Computed properties of CsRb3Ba4I12 (Pm)

CsRb3Ba4I12 was derived from CsBaI3 (Pnma) by replacing 75% of the Cs by Rb in an ordered pattern.

Method
GPAW relaxed the cell in PBEsol, with GPAW's PBE PAW data sets, plane waves to 400 eV, Gaussian smearing of 0.02 eV. That geometry also served for the hybrid HSE06@PBE (GPAW). A copy was also relaxed with the machine-learned potential PET-MAD-S 1.6.

Computing times, on virtual CPUs of a shared Intel Xeon server
Method | k-points | One run
PBEsol (GPAW) | 3×4×1 | 6.9 min on 2 CPUs
HSE06@PBE (GPAW) | 2×2×1 | 3 min on 8 CPUs
PET-MAD-S 1.6 | n/a | under 1 s on 1 CPU
One run is the wall time to compute the 20-atom cell from scratch, at fixed geometry with those k-points, plus any analysis of its bands, orbitals and charges, which differs between methods.

Spin-orbit coupling is left out of the properties listed below, though the crystal holds I. The formation energy's elemental references include the I2 molecule.

Properties
Property | Method and value
Band gap (eV) | PBEsol gives 3.56, HSE06@PBE gives 4.57
Formation energy (eV/atom) | PBEsol gives −1.894, PET-MAD-S 1.6 gives −2.118
Volume per atom (Å³) | PBEsol gives 45.97, PET-MAD-S 1.6 gives 48.01
Bulk modulus (GPa) | PET-MAD-S 1.6 gives 12

In PBEsol the gap is direct; the valence edge is mainly I p.

Stability
At 0 K, PET-MAD-S 1.6 finds no imaginary vibration in a supercell of 40 atoms.

Structure
The crystal is monoclinic (Pm). Its primitive cell in POSCAR format:
CsRb3Ba4I12
1.0
-0.041 9.0873 0
0 0 5.1607
19.6056 -0.0919 0
I Rb Cs Ba
12 3 1 4
Direct
0.3767 0.75 0.0524
0.6356 0.25 0.9393
0.8629 0.75 0.4462
0.127 0.25 0.5602
0.9997 0.25 0.0911
0.0111 0.75 0.901
0.4862 0.25 0.4076
0.5049 0.75 0.5985
0.3341 0.25 0.784
0.6819 0.75 0.2094
0.832 0.25 0.7151
0.1574 0.75 0.2923
0.1194 0.75 0.7057
0.8718 0.25 0.3008
0.6219 0.75 0.7945
0.3755 0.25 0.2028
0.2425 0.25 0.9514
0.7687 0.75 0.0411
0.734 0.25 0.5476
0.2566 0.75 0.4591